Computed properties of GaAl3N2Sb2 (P3m1)

GaAl3N2Sb2 was built from GaAl3N2P2 (P3m1; itself made from AlN by substitution) by replacing P by Sb.

How was it computed?
The geometry is from r2SCAN (our DFT code, 500 eV cutoff) under symmetry constraints. Single-point runs followed with RPA@r2SCAN (VASP). Values from PBEsol (our DFT code) follow a separate relaxation.

Computing times, on virtual CPUs of a shared AMD EPYC server
Method | k-points | One run
r2SCAN (our DFT code) | 12×12×3 | 52 s on 1 CPU
r2SCAN (VASP) | 12×12×3 | not given
PBEsol (our DFT code) | 12×12×3 | 37 s on 1 CPU
r2SCAN+D3(BJ) (VASP) | 12×12×3 | not given
MS1 (VASP) | 12×12×3 | not given
HSE06 (our DFT code) | 11×11×3 | 72 s on 6 CPUs
sX-LDA (VASP) | 7×7×2 | not given
RPA@r2SCAN (VASP) | n/a | not given
One run is the wall time to compute the 8-atom cell from scratch, at fixed geometry with those k-points, plus any analysis of its bands, orbitals and charges, which differs between methods. The RPA's time for a cell covers about twenty starts of its program, on the primitive cell and several k-meshes, which count as one run.

An atom moved by 1.1 Å as the cell relaxed, so its bonds may not be those that it was built with. The cell's proportions changed by 56% as it relaxed. A machine-learned potential finds that this structure, once disturbed, distorts and gains at least 49 meV per atom. The RPA's numerical error is about 5 meV per atom in a crystal with a clear gap and 15 in one without, or at times three times that, so it doesn't resolve smaller differences. The density of states is a broadened average over interpolated bands, and can be 20% or more from the value at the Fermi level itself.

Where are the atoms?
The crystal is trigonal (P3m1). Its primitive cell in POSCAR format:
GaAl3N2Sb2
1.0
3.1177 0 0
-1.5588 2.7 0
0 0 17.4135
N Al Sb Ga
2 3 2 1
Direct
0 0 0.8876
0.6667 0.3333 0.7365
0 0 0.2873
0.6667 0.3333 0.6262
0.6667 0.3333 0.9214
0 0 0.4472
0.6667 0.3333 0.0792
0 0 0.7746

What does the calculation predict?
Property | r2SCAN | PBEsol | RPA@r2SCAN
Formation energy (eV/atom) | −0.280 | −0.281 | −0.325
Volume per atom (Å³) | 18.32 | 17.17 | n/a
Density of states at E_F (states/eV per atom) | 0.21 | 0.35 | n/a
Highest phonon at Γ (cm⁻¹) | n/a | 682 | n/a

It has no band gap in r2SCAN. It has none in HSE06 either.

What is known of its stability?
At 0 K, PBEsol finds it unstable, with imaginary vibration at the zone centre (down to 40i cm⁻¹).